Relaxed structures: Ga4P3As

In Ga4P3As, one P atom in 12 (site 1 of 3) was replaced by N, Si or Te. All runs used one cell of 32 atoms, in which the atoms and the lattice relaxed.

N substituting for P (site 1 of 3) in Ga4P3As (Cc), 1 in 12, relaxed in r2SCAN:
32
Lattice="-7.6845 -0.0006 0.0039 -3.8427 -6.6533 0.002 -0.0064 -0.0001 12.6425" pbc="T T T"
Ga -4.81 -0.511 0.025
P -6.763 -3.87 2.296
As -2.857 -3.877 2.291
P -0.961 -0.584 2.286
P -4.812 -0.547 2.387
Ga -6.712 -6.097 3.121
Ga -4.843 -2.767 3.126
Ga -10.59 -6.137 3.162
Ga -8.617 -2.747 3.155
P -10.594 -6.1 5.548
P -6.702 -6.104 5.508
As -8.65 -2.761 5.547
P -4.803 -2.788 5.515
Ga -6.703 -3.905 6.323
Ga -4.801 -0.551 6.279
Ga -2.904 -3.897 6.378
Ga -0.968 -0.529 6.413
P -4.802 -0.542 8.634
As -6.761 -3.875 8.757
P -2.843 -3.868 8.763
P -0.966 -0.587 8.794
Ga -4.768 -2.733 9.436
Ga -6.745 -6.151 9.525
Ga -10.553 -6.109 9.494
Ga -8.672 -2.754 9.804
P -10.563 -6.104 11.837
As -4.809 -2.76 11.839
P -6.743 -6.106 11.869
N -8.652 -2.767 11.854
Ga -6.958 -3.783 12.548
Ga -2.657 -3.784 12.5
Ga -0.964 -0.768 12.545

N substituting for P (site 1 of 3) in Ga4P3As (Cc), 1 in 12, relaxed in PBEsol:
32
Lattice="-7.6724 -0.0004 0.0046 -3.8365 -6.6368 0.0028 -0.0075 -0.0009 12.6083" pbc="T T T"
Ga -4.804 -0.506 0.03
P -6.753 -3.862 2.285
As -2.854 -3.87 2.28
P -0.96 -0.583 2.275
P -4.806 -0.545 2.386
Ga -6.699 -6.083 3.11
Ga -4.837 -2.765 3.115
Ga -8.603 -2.741 3.146
Ga -10.578 -6.125 3.156
P -10.58 -6.085 5.535
P -6.69 -6.09 5.491
As -8.638 -2.752 5.534
P -4.795 -2.783 5.499
Ga -6.692 -3.895 6.307
Ga -4.794 -0.548 6.257
Ga -2.901 -3.887 6.366
Ga -0.968 -0.524 6.403
P -4.795 -0.539 8.607
As -6.752 -3.866 8.736
P -2.835 -3.859 8.743
P -0.964 -0.588 8.774
Ga -4.759 -2.726 9.411
Ga -10.535 -6.096 9.472
Ga -6.735 -6.141 9.507
Ga -8.659 -2.748 9.782
P -10.551 -6.087 11.81
P -6.732 -6.089 11.845
N -8.639 -2.757 11.823
As -4.804 -2.756 11.812
Ga -6.956 -3.771 12.508
Ga -2.647 -3.773 12.458
Ga -0.964 -0.771 12.504

Si substituting for P (site 1 of 3) in Ga4P3As (Cc), 1 in 12, relaxed in r2SCAN:
32
Lattice="-7.7177 -0.0074 -0.0015 -3.8653 -6.7558 0.0027 0.0024 -0.0066 12.8614" pbc="T T T"
Ga -0.954 -0.561 0.031
Ga -4.827 -0.523 0.029
Ga -6.809 -3.994 0.053
P -6.743 -3.972 2.416
As -2.906 -3.977 2.407
P -4.826 -0.566 2.414
P -0.955 -0.543 2.405
Ga -6.757 -6.21 3.237
Ga -8.651 -2.788 3.171
Ga -4.858 -2.788 3.235
Ga -10.615 -6.252 3.276
P -10.614 -6.208 5.644
P -6.763 -6.206 5.607
As -8.688 -2.8 5.606
P -4.825 -2.798 5.611
Ga -6.717 -3.977 6.376
Ga -2.936 -3.968 6.429
Ga -4.818 -0.564 6.452
Ga -0.969 -0.51 6.461
As -6.762 -3.965 8.803
P -2.897 -3.96 8.802
P -4.816 -0.562 8.834
P -0.969 -0.554 8.826
Ga -10.623 -6.202 9.647
Ga -8.731 -2.79 9.64
Ga -4.793 -2.799 9.594
Ga -6.754 -6.235 9.689
P -10.623 -6.217 12.036
Si -8.682 -2.789 12.009
As -4.825 -2.82 12.037
P -6.749 -6.206 12.076
Ga -2.838 -4.014 12.849

Si substituting for P (site 1 of 3) in Ga4P3As (Cc), 1 in 12, relaxed in PBEsol:
32
Lattice="-7.6979 -0.0048 -0.0009 -3.8532 -6.7427 0.0024 0.0014 -0.0055 12.8233" pbc="T T T"
Ga -0.953 -0.558 0.031
Ga -4.814 -0.521 0.028
Ga -6.793 -3.986 0.051
P -6.724 -3.964 2.41
As -2.899 -3.971 2.399
P -4.814 -0.562 2.407
P -0.953 -0.54 2.398
Ga -6.738 -6.196 3.226
Ga -8.627 -2.778 3.156
Ga -4.845 -2.779 3.224
Ga -10.585 -6.239 3.27
P -10.584 -6.193 5.631
P -6.745 -6.193 5.59
As -8.666 -2.789 5.589
P -4.811 -2.788 5.595
Ga -6.697 -3.97 6.353
Ga -2.929 -3.961 6.409
Ga -4.805 -0.562 6.436
Ga -0.968 -0.506 6.443
As -6.747 -3.957 8.777
P -2.89 -3.953 8.776
P -4.804 -0.558 8.811
P -0.968 -0.552 8.802
Ga -10.594 -6.187 9.619
Ga -8.71 -2.78 9.608
Ga -4.779 -2.791 9.566
Ga -6.735 -6.222 9.665
P -10.596 -6.204 11.999
P -6.729 -6.192 12.043
Si -8.656 -2.776 11.974
As -4.812 -2.814 12.004
Ga -2.825 -4.006 12.804

Te substituting for P (site 1 of 3) in Ga4P3As (Cc), 1 in 12, relaxed in r2SCAN:
32
Lattice="-7.8408 -0.0372 -0.0015 -3.9526 -6.8525 -0.0013 0.0025 0.0009 12.8076" pbc="T T T"
Ga -3.113 -4.16 0.044
Ga -6.707 -4.163 0.109
Ga -4.892 -0.554 0.074
Ga -0.957 -0.345 0.093
P -6.844 -4.043 2.448
As -2.965 -4.031 2.442
P -4.895 -0.59 2.445
P -0.963 -0.538 2.432
Ga -8.792 -2.856 3.127
Ga -6.892 -6.305 3.223
Ga -4.945 -2.838 3.228
Ga -10.801 -6.367 3.265
P -10.819 -6.322 5.635
P -6.905 -6.302 5.594
As -8.85 -2.865 5.587
P -4.925 -2.846 5.603
Ga -6.839 -4.048 6.31
Ga -3.013 -4.025 6.368
Ga -4.9 -0.585 6.408
Ga -0.994 -0.509 6.405
As -6.846 -4.054 8.755
P -2.993 -4.029 8.758
P -4.893 -0.584 8.806
P -0.989 -0.529 8.791
Ga -8.884 -2.862 9.302
Ga -4.883 -2.836 9.534
Ga -10.813 -6.318 9.573
Ga -6.902 -6.342 9.628
P -10.785 -6.342 11.98
P -6.902 -6.316 12.028
Te -8.838 -2.881 11.986
As -4.916 -2.835 11.986

Te substituting for P (site 1 of 3) in Ga4P3As (Cc), 1 in 12, relaxed in PBEsol:
32
Lattice="-7.8389 -0.0193 -0.0017 -3.9361 -6.8181 -0.0006 0.0029 -0.0006 12.7584" pbc="T T T"
Ga -3.11 -4.136 0.044
Ga -6.701 -4.129 0.105
Ga -4.897 -0.532 0.078
Ga -0.962 -0.338 0.093
P -6.836 -4.011 2.443
As -2.958 -4.005 2.44
P -4.899 -0.57 2.442
P -0.967 -0.531 2.428
Ga -8.78 -2.824 3.115
Ga -6.876 -6.268 3.211
Ga -4.939 -2.813 3.218
Ga -10.787 -6.32 3.258
P -10.796 -6.279 5.62
P -6.885 -6.27 5.574
As -8.835 -2.838 5.572
P -4.912 -2.826 5.585
Ga -6.823 -4.022 6.282
Ga -3.004 -4.006 6.341
Ga -4.894 -0.573 6.382
Ga -0.992 -0.503 6.381
As -6.83 -4.03 8.722
P -2.988 -4.011 8.722
P -4.891 -0.569 8.771
P -0.989 -0.521 8.758
Ga -8.871 -2.837 9.252
Ga -10.792 -6.274 9.533
Ga -4.869 -2.815 9.488
Ga -6.883 -6.311 9.593
P -10.765 -6.299 11.93
Te -8.828 -2.853 11.936
As -4.906 -2.808 11.935
P -6.889 -6.284 11.981
